Computed properties of PtCuAg2 (P4mm)

PtCuAg2 was derived from PtAuAg2 (P4mm) by replacing Au by Cu.

Method
The geometry is from r2SCAN (our DFT code, 500 eV cutoff) under symmetry constraints. Values from PBEsol (our DFT code) follow a separate relaxation.

Computing times, on virtual CPUs of a shared AMD EPYC server
Method | k-points | One run
r2SCAN (our DFT code) | 14×14×5 | 60 s on 1 CPU
PBEsol (our DFT code) | 14×14×5 | 40 s on 1 CPU
r2SCAN+SOC (our DFT code) | 14×14×5 | 2.2 min on 1 CPU
HSE06 (our DFT code) | 11×11×4 | 53 s on 4 CPUs
RPA@r2SCAN (VASP) | n/a | not given
One run is the wall time to compute the 4-atom cell from scratch, at fixed geometry with those k-points, plus any analysis of its bands, orbitals and charges, which differs between methods. The RPA's time for a cell covers about twenty starts of its program, on the primitive cell and several k-meshes, which count as one run.

The plasma energy is the unscreened one, from the bands' slopes on the Fermi surface, which was sampled on a fine grid of its own, and not on the k-mesh. It is not the plasmon's energy, which is shifted by transitions between bands. Among metals that have been measured, Drude fits to optical data mostly come within 10% of such values for simple and noble metals. They are up to about 40% lower for transition metals and their compounds, and lower still for strongly correlated ones. The mean over directions is a root mean square. Spin-orbit coupling can matter with Pt: in tests on metals with 5d elements, it lowered the plasma energy by 5% typically and 17% at most. The resistivity is only the part that phonons cause in a perfect, ordered crystal, by the Boltzmann equation with harmonic phonons and no thermal expansion. In tests, half of 74 compounds measured 1.1 to 2 times r2SCAN's value, or 1.2 to 2.1 times PBEsol's, in part from their defects. A quarter measured more, carbides often several times as much, and a few about a third less than was computed. Spin-orbit coupling is left out, and can matter with Pt: in tests with Ta, W, Re, Ir and Pt, leaving it out put the resistivity 4 to 36% low. The mean over directions is the inverse of the mean conductivity, and is near a polycrystal's value.

Properties
Formation energy (eV/atom): r2SCAN gives −0.039, PBEsol gives −0.022
Volume per atom (Å³): r2SCAN gives 15.26, PBEsol gives 14.86
Resistivity from phonons at 300 K (mean over directions), in μΩ cm: r2SCAN gives 3.62, PBEsol gives 3.39
Drude plasma energy (mean over directions), in eV: r2SCAN gives 6.92, PBEsol gives 6.82

It has no band gap in r2SCAN. It has none in HSE06 either. MS0 in the program VASP has no result, as its relaxation didn't settle in 14 steps.

Stability
At 0 K, r2SCAN finds no imaginary vibration in a supercell of 200 atoms. The RPA's numerical error is about 5 meV per atom in a crystal with a clear gap and 15 in one without, or at times three times that, so it doesn't resolve smaller differences. In RPA@r2SCAN (VASP), at the r2SCAN geometry, this crystal's formation energy from the elements is −0.023 eV/atom.

Structure
The crystal is tetragonal (P4mm). Its primitive cell in fractional coordinates:
a, b, c = 2.836, 2.836, 7.586 Å; α, β, γ = 90°, 90°, 90°
Ag 0 0 0.5212
Ag 0.5 0.5 0.2433
Pt 0 0 0.974
Cu 0.5 0.5 0.7577